Relaxed structures from a DFT study of Al on Sn's site in SnO2 (P42/mnm)

They can include metastable forms, forms that only their symmetry keeps from distorting, and reference structures, such as a clean host or a free molecule. Many lattices were held, and may come from another functional.

A supercell with the defect (1 Al, 48 O and 23 Sn atoms, charge -1), relaxed in r2SCAN:
72
Lattice="9.5296 0 0 0 9.5296 0 0 0 9.6208" pbc="T T T"
Al 0 0 0
Sn 4.765 0 0
O 1.396 1.396 0
O 6.194 1.473 0
O 3.293 3.293 0
O 8.056 3.336 0
Sn 0 4.765 0
Sn 4.765 4.765 0
O 1.473 6.194 0
O 6.237 6.237 0
O 3.336 8.056 0
O 8.134 8.134 0
O 8.637 0.892 1.506
O 0.893 8.637 1.506
O 3.832 0.914 1.605
Sn 2.338 2.338 1.577
Sn 7.188 2.342 1.59
O 0.914 3.832 1.605
O 5.703 3.827 1.601
O 3.827 5.702 1.601
O 8.615 5.698 1.605
Sn 2.342 7.187 1.59
Sn 7.191 7.191 1.577
O 5.698 8.615 1.605
Sn 0 0 3.15
Sn 4.765 0 3.204
O 6.235 1.446 3.204
O 1.456 1.456 3.217
O 3.299 3.299 3.187
O 8.084 3.295 3.204
Sn 0 4.765 3.204
Sn 4.765 4.765 3.192
O 1.446 6.235 3.204
O 6.23 6.23 3.187
O 3.295 8.084 3.204
O 8.074 8.074 3.217
O 3.851 0.933 4.81
O 8.613 0.916 4.81
Sn 2.392 2.392 4.81
Sn 7.159 2.371 4.81
O 5.692 3.838 4.81
O 0.933 3.851 4.81
O 3.838 5.692 4.81
O 8.597 5.679 4.81
Sn 7.138 7.138 4.81
Sn 2.371 7.159 4.81
O 0.916 8.613 4.81
O 5.679 8.597 4.81
Sn 4.765 0 6.417
O 6.235 1.446 6.417
O 1.456 1.456 6.403
O 3.299 3.299 6.434
O 8.084 3.295 6.417
Sn 0 4.765 6.417
Sn 4.765 4.765 6.428
O 1.446 6.235 6.417
O 6.23 6.23 6.434
O 3.295 8.084 6.417
O 8.074 8.074 6.403
Sn 0 0 6.471
O 3.832 0.914 8.016
Sn 2.338 2.338 8.044
Sn 7.188 2.342 8.031
O 0.914 3.832 8.016
O 5.702 3.827 8.02
O 3.827 5.702 8.02
O 8.615 5.698 8.016
Sn 2.342 7.187 8.031
Sn 7.191 7.191 8.044
O 5.698 8.615 8.016
O 8.637 0.892 8.115
O 0.893 8.637 8.114

A supercell with the defect (1 Al, 128 O and 63 Sn atoms, charge -1), relaxed in r2SCAN:
192
Lattice="-9.5296 -9.5296 0 9.5296 -9.5296 0 0 -9.5296 12.8278" pbc="T T T"
O -1.479 -15.714 0
Sn -0.004 -14.292 0
O -3.303 -12.833 0
O 1.452 -12.83 0
O -6.185 -11.009 0
O -1.455 -10.984 0
O 3.3 -10.982 0
Sn -4.762 -9.534 0
Sn 0 -9.53 0
Sn 4.762 -9.526 0
O -8.129 -8.129 0
O -3.3 -8.078 0
O 1.455 -8.075 0
O 6.185 -8.05 0
O -6.23 -6.23 0
O -1.452 -6.229 0
O 3.303 -6.226 0
Sn -4.765 -4.765 0
Sn 0.004 -4.767 0
Sn 4.765 -4.765 0
O -3.299 -3.3 0
O 1.479 -3.345 0
O -1.401 -1.4 0
Al 0 0 0
O -0.896 -18.163 1.489
O -8.634 -10.426 1.489
Sn -2.345 -16.714 1.586
Sn 2.342 -16.717 1.571
O -3.83 -15.229 1.604
O 0.922 -15.213 1.601
O -5.699 -13.359 1.604
O -0.917 -13.354 1.607
O 3.837 -13.366 1.6
Sn -7.185 -11.874 1.586
Sn -2.381 -11.911 1.606
Sn 2.381 -11.91 1.605
Sn 7.187 -11.872 1.571
O 0.923 -10.453 1.611
O 5.683 -10.452 1.601
O -3.825 -10.447 1.607
O -5.683 -8.607 1.601
O -0.923 -8.606 1.611
O 3.825 -8.612 1.608
Sn -2.381 -7.149 1.605
Sn 2.381 -7.148 1.606
O -3.837 -5.693 1.6
O 0.917 -5.705 1.607
O -0.922 -3.846 1.601
Sn 0 -19.059 3.111
O -3.3 -17.611 3.197
O 1.455 -17.604 3.203
O -1.448 -15.759 3.197
O 3.302 -15.757 3.182
Sn -4.765 -14.294 3.193
Sn 0.001 -14.296 3.204
Sn 4.765 -14.294 3.2
O -8.081 -12.83 3.197
O -3.304 -12.834 3.212
O 1.456 -12.833 3.212
O 6.228 -12.832 3.182
O -6.229 -10.978 3.197
O -1.455 -10.985 3.216
O 3.303 -10.985 3.212
O 8.074 -10.984 3.203
Sn -4.766 -9.529 3.204
Sn 0 -9.529 3.224
Sn 4.766 -9.531 3.204
O -3.303 -8.074 3.212
O 1.455 -8.074 3.216
O -1.456 -6.226 3.212
O 3.304 -6.225 3.212
Sn -0.001 -4.764 3.204
O 0.921 -19.98 4.767
O -0.921 -18.138 4.767
O 3.845 -18.13 4.81
Sn -2.377 -16.682 4.797
Sn 2.387 -16.672 4.792
O -3.838 -15.221 4.805
O 0.929 -15.214 4.81
O 5.689 -15.219 4.811
O -5.691 -13.368 4.805
O -0.925 -13.37 4.811
O 3.84 -13.369 4.81
O 8.601 -13.375 4.81
Sn -7.153 -11.906 4.797
Sn -2.381 -11.91 4.818
Sn 2.381 -11.91 4.817
Sn 7.143 -11.917 4.793
O -3.84 -10.455 4.811
O 0.923 -10.452 4.834
O 5.684 -10.459 4.81
O -0.923 -8.607 4.834
O 3.841 -8.604 4.811
Sn -2.381 -7.149 4.817
Sn 2.381 -7.149 4.818
O 0.925 -5.689 4.811
O -1.46 -20.519 6.399
Sn 0 -19.059 6.371
O -3.305 -17.604 6.406
O 1.46 -17.6 6.399
O -6.222 -15.751 6.419
O -1.456 -15.754 6.406
O 3.308 -15.751 6.408
O 8.074 -15.754 6.422
Sn -4.765 -14.295 6.409
Sn 0 -14.294 6.414
Sn 4.765 -14.294 6.419
O -8.074 -12.835 6.406
O -3.308 -12.838 6.419
O 1.456 -12.835 6.422
O 6.222 -12.838 6.408
O -6.224 -10.985 6.406
O -1.46 -10.989 6.429
O 3.305 -10.985 6.422
Sn -4.765 -9.53 6.414
Sn 4.765 -9.53 6.414
O -3.305 -8.074 6.422
O 1.46 -8.07 6.429
Sn 0 -4.765 6.414
Sn 0 -9.529 6.456
O -0.925 -22.899 8.017
Sn -2.381 -21.44 8.01
Sn 2.381 -21.44 8.011
O -3.841 -19.985 8.017
O 0.923 -19.982 7.994
O -5.684 -18.13 8.018
O -0.923 -18.136 7.994
O 3.84 -18.134 8.017
Sn -7.143 -16.672 8.035
Sn -2.381 -16.678 8.011
Sn 2.381 -16.678 8.01
Sn 7.153 -16.682 8.031
O -8.601 -15.214 8.018
O -3.84 -15.219 8.017
O 0.925 -15.219 8.017
O 5.691 -15.221 8.023
O -5.689 -13.369 8.017
O -0.929 -13.375 8.018
O 3.838 -13.367 8.023
Sn -2.387 -11.917 8.035
Sn 2.377 -11.906 8.031
O -3.845 -10.459 8.018
O 0.921 -10.451 8.061
O -0.921 -8.608 8.061
Sn 0.001 -23.825 9.624
O -3.304 -22.364 9.616
O 1.456 -22.363 9.616
O -1.455 -20.514 9.612
O 3.303 -20.514 9.616
Sn -4.766 -19.058 9.624
Sn 0 -19.059 9.604
Sn 4.766 -19.06 9.624
O -8.074 -17.604 9.625
O -3.303 -17.604 9.616
O 1.455 -17.604 9.612
O 6.229 -17.611 9.631
O -6.228 -15.757 9.645
O -1.456 -15.756 9.616
O 3.304 -15.755 9.616
O 8.081 -15.759 9.631
Sn -4.765 -14.294 9.628
Sn -0.001 -14.293 9.624
Sn 4.765 -14.294 9.635
O -3.302 -12.831 9.646
O 1.448 -12.83 9.631
O -1.455 -10.985 9.625
O 3.3 -10.978 9.631
Sn 0 -9.53 9.717
O 0.922 -24.743 11.227
O -0.917 -22.884 11.22
O 3.837 -22.896 11.228
Sn -2.381 -21.44 11.222
Sn 2.381 -21.44 11.223
O -3.825 -19.977 11.22
O 0.923 -19.982 11.217
O 5.683 -19.982 11.227
O -5.683 -18.136 11.227
O -0.923 -18.136 11.217
O 3.825 -18.142 11.22
Sn -2.381 -16.679 11.223
Sn 2.381 -16.678 11.222
Sn 7.185 -16.714 11.242
O -3.837 -15.222 11.228
O 0.917 -15.234 11.22
O 5.699 -15.229 11.224
O -0.922 -13.376 11.227
O 3.83 -13.359 11.224
Sn 2.345 -11.875 11.242
O 8.634 -18.163 11.339
Sn -7.187 -16.717 11.256
Sn -2.342 -11.872 11.257
O 0.896 -10.425 11.339

A supercell with the defect (1 Al, 48 O and 23 Sn atoms, charge -1), relaxed in HSE06:
72
Lattice="9.5124 0 0 0 9.5124 0 0 0 9.5805" pbc="T T T"
Al 0 0 0
Sn 4.756 0 0
O 1.399 1.399 0
O 6.185 1.47 0
O 3.287 3.286 0
O 8.043 3.327 0
Sn 0 4.756 0
Sn 4.756 4.756 0
O 1.47 6.185 0
O 6.226 6.226 0
O 3.327 8.043 0
O 8.113 8.113 0
O 8.62 0.892 1.507
O 0.892 8.62 1.507
O 3.827 0.912 1.598
Sn 2.336 2.335 1.571
Sn 7.175 2.338 1.584
O 0.912 3.826 1.598
O 5.691 3.822 1.594
O 3.822 5.691 1.594
O 8.6 5.686 1.598
Sn 2.338 7.175 1.584
Sn 7.177 7.177 1.571
O 5.686 8.6 1.598
Sn 0 0 3.138
Sn 4.756 0 3.191
O 6.223 1.445 3.191
O 1.454 1.454 3.203
O 3.293 3.293 3.175
O 8.067 3.289 3.191
Sn 0 4.756 3.191
Sn 4.756 4.756 3.179
O 1.445 6.223 3.191
O 6.22 6.22 3.175
O 3.289 8.067 3.191
O 8.058 8.058 3.203
O 3.844 0.929 4.79
O 8.598 0.914 4.79
Sn 2.387 2.387 4.79
Sn 7.146 2.367 4.79
O 0.929 3.844 4.79
O 5.681 3.832 4.79
O 3.832 5.681 4.79
O 8.583 5.668 4.79
Sn 2.367 7.146 4.79
Sn 7.125 7.125 4.79
O 0.914 8.598 4.79
O 5.668 8.583 4.79
Sn 0 0 6.442
Sn 4.756 0 6.39
O 6.223 1.445 6.39
O 1.454 1.454 6.377
O 3.293 3.293 6.406
O 8.067 3.289 6.39
Sn 0 4.756 6.39
Sn 4.756 4.756 6.401
O 1.445 6.223 6.39
O 6.22 6.22 6.406
O 3.289 8.067 6.39
O 8.058 8.058 6.377
O 3.826 0.912 7.982
Sn 2.336 2.336 8.009
Sn 7.175 2.338 7.997
O 0.912 3.827 7.982
O 5.691 3.822 7.986
O 3.822 5.691 7.986
O 8.6 5.686 7.982
Sn 2.338 7.175 7.997
Sn 7.177 7.177 8.009
O 5.686 8.6 7.982
O 8.62 0.892 8.074
O 0.892 8.62 8.074

A supercell with the defect (1 Al, 48 O and 23 Sn atoms, charge -1), relaxed in PBEsol:
72
Lattice="9.5435 0 0 0 9.5435 0 0 0 9.6478" pbc="T T T"
Al 0 0 0
Sn 4.772 0 0
O 1.398 1.398 0
O 6.203 1.479 0
O 3.295 3.295 0
O 8.064 3.34 0
Sn 0 4.772 0
Sn 4.772 4.772 0
O 1.479 6.203 0
O 6.248 6.248 0
O 3.341 8.064 0
O 8.145 8.145 0
O 8.653 0.891 1.508
O 0.891 8.653 1.508
O 3.839 0.913 1.609
Sn 2.341 2.341 1.581
Sn 7.2 2.344 1.595
O 0.913 3.838 1.609
O 5.71 3.834 1.605
O 3.834 5.71 1.605
O 8.63 5.705 1.609
Sn 2.344 7.199 1.595
Sn 7.202 7.202 1.581
O 5.705 8.63 1.609
Sn 0 0 3.16
Sn 4.772 0 3.213
O 6.246 1.449 3.213
O 1.46 1.46 3.226
O 3.302 3.302 3.195
O 8.094 3.298 3.213
Sn 0 4.772 3.213
Sn 4.772 4.772 3.201
O 1.45 6.246 3.213
O 6.242 6.242 3.195
O 3.298 8.094 3.213
O 8.084 8.084 3.226
O 3.859 0.933 4.824
O 8.628 0.915 4.824
Sn 2.397 2.397 4.824
Sn 7.169 2.374 4.824
O 5.698 3.845 4.824
O 0.933 3.859 4.824
O 3.845 5.698 4.824
O 8.61 5.685 4.824
Sn 7.147 7.147 4.824
Sn 2.374 7.169 4.824
O 0.916 8.628 4.824
O 5.685 8.61 4.824
Sn 4.772 0 6.435
O 6.246 1.449 6.435
O 1.46 1.46 6.421
O 8.094 3.298 6.435
Sn 0 4.772 6.435
Sn 4.772 4.772 6.447
O 1.449 6.246 6.435
O 3.298 8.094 6.435
O 8.084 8.084 6.421
Sn 0 0 6.488
O 3.302 3.302 6.453
O 6.242 6.242 6.453
O 3.838 0.913 8.039
O 0.913 3.839 8.039
O 5.71 3.834 8.043
O 3.834 5.71 8.042
O 8.63 5.705 8.039
O 5.705 8.63 8.039
O 8.653 0.891 8.14
Sn 2.341 2.341 8.067
Sn 7.199 2.344 8.053
Sn 2.344 7.2 8.053
Sn 7.202 7.202 8.067
O 0.891 8.653 8.14
